Crystal record: Nb3Co4Si7 (Cmcm)

The starting structure is that of Nb3Co4B7 (Cmcm), with B replaced by Si.

VASP relaxed the atoms and the lattice in PBE, with PBE PAW potentials (Si, Co, Nb_pv), a 520 eV cutoff, Gaussian smearing of 0.1 eV and 8×3×8 k-points along the computed cell's own vectors. The spins are collinear and spin–orbit coupling is left out, so no moment has an orbital part. An atom's moment is the part within a sphere round it, so the atoms' moments needn't add up to the cell's.

Computing times, on virtual CPUs of a shared Intel Xeon server
Method | k-points | Work | Runs | Total CPU time
PBE (VASP) | 8×3×8 | 1 cell of 28 atoms, relaxed | 7 | 17 h
A total includes any relaxation, mostly from another method's geometry, and further runs for band edges, spin states, other properties or references, whose cells and meshes can differ.

A machine-learned potential finds that the relaxed structure, once disturbed, distorts and gains about 113 meV per atom or more. The atoms moved far, or the cell changed much in shape, as it relaxed. So its bonds may not be those of the starting structure. The PBE formation energy is against the pure elements, each relaxed by the same method, and has no fitted corrections. In a test on known compounds, such values lay typically 0.05 eV per atom from measured enthalpies, and over 0.18 in one case of ten. It doesn't show whether the crystal is stable against other compounds.

Net spin moment of the 28-atom cell: PBE gives 0.00 μB
Formation energy: PBE gives −0.335 eV/atom
Volume: PBE gives 13.70 Å³ per atom

In PBE the state given has no atom with a moment of 0.1 μB or more, and no gap or one of under 0.1 eV. Its spins started with sizes of 2.5 μB on Co. The crystal was first relaxed from a start with parallel spins, and two other patterns of signs were then tried at that geometry. Both ended with much the same moments as the first. An order that wasn't tried may lie lower. The relaxation kept the symmetry of the atoms and their starting spins. Any distortions of under 0.02 Å were then averaged out.

The crystal is orthorhombic (Cmcm). Its 28-atom cell in POSCAR format:
Nb3Co4Si7
1.0
3.4498 0 0
0 0 9.9273
1.7249 -11.2049 0
Si Co Nb
14 8 6
Direct
0.0636 0.25 0.8727
0.9364 0.75 0.1273
0.1317 0.6328 0.7366
0.8683 0.3672 0.2634
0.8683 0.1328 0.2634
0.1317 0.8672 0.7366
0.2946 0.6311 0.4107
0.7054 0.3689 0.5893
0.7054 0.1311 0.5893
0.2946 0.8689 0.4107
0.0229 0.6176 0.9542
0.9771 0.3824 0.0458
0.9771 0.1176 0.0458
0.0229 0.8824 0.9542
0.4146 0.25 0.1708
0.5854 0.75 0.8292
0.1597 0.25 0.6805
0.8403 0.75 0.3195
0.2081 0.5031 0.5837
0.7919 0.4969 0.4163
0.7919 0.0031 0.4163
0.2081 0.9969 0.5837
0.2858 0.25 0.4284
0.7142 0.75 0.5716
0.4135 0.5419 0.173
0.5865 0.4581 0.827
0.5865 0.0419 0.827
0.4135 0.9581 0.173

Spin moments in μB, in the same order of atoms:
PBE: 0.00 0.00 0.00 0.00 0.00 0.00 0.00 0.00 0.00 0.00 0.00 0.00 0.00 0.00 0.00 0.00 0.00 0.00 0.00 0.00 0.00 0.00 0.00 0.00 0.00 0.00 0.00 0.00